Relaxed structures: V3Ir

In V3Ir, a fraction x of the Ir atoms was replaced by Rh. Every composition used one cell of 16 atoms with 4 of these sites, and the atoms and the lattice relaxed.

V3Ir (Pm-3n), relaxed in r2SCAN (VASP):
{"group": "Pm-3n", "cell": {"a": 4.761}, "sites": [["Ir", "2a", 0, 0, 0], ["V", "6c", 0, 0.5, 0.25]]}

V12Ir3Rh (Fm-3), relaxed in PBEsol (VASP):
{"group": "Fm-3", "cell": {"a": 9.455}, "sites": [["Ir", "4b", 0, 0, 0.5], ["Ir", "8c", 0.25, 0.25, 0.25], ["Rh", "4a", 0, 0, 0], ["V", "48h", 0, 0.125, 0.2503]]}

V6IrRh (Pm-3), relaxed in r2SCAN (VASP):
{"group": "Pm-3", "cell": {"a": 4.757}, "sites": [["Ir", "1b", 0.5, 0.5, 0.5], ["Rh", "1a", 0, 0, 0], ["V", "6f", 0, 0.5, 0.25]]}

V6IrRh (Pm-3), relaxed in PBEsol (VASP):
{"group": "Pm-3", "cell": {"a": 4.725}, "sites": [["Ir", "1b", 0.5, 0.5, 0.5], ["Rh", "1a", 0, 0, 0], ["V", "6f", 0, 0.5, 0.2499]]}

V12IrRh3 (Fm-3), relaxed in PBEsol (VASP):
{"group": "Fm-3", "cell": {"a": 9.445}, "sites": [["Ir", "4b", 0, 0, 0.5], ["Rh", "4a", 0, 0, 0], ["Rh", "8c", 0.25, 0.25, 0.25], ["V", "48h", 0, 0.2497, 0.375]]}

V3Rh (Pm-3n), relaxed in r2SCAN (VASP):
{"group": "Pm-3n", "cell": {"a": 4.752}, "sites": [["Rh", "2a", 0, 0, 0], ["V", "6c", 0, 0.5, 0.25]]}
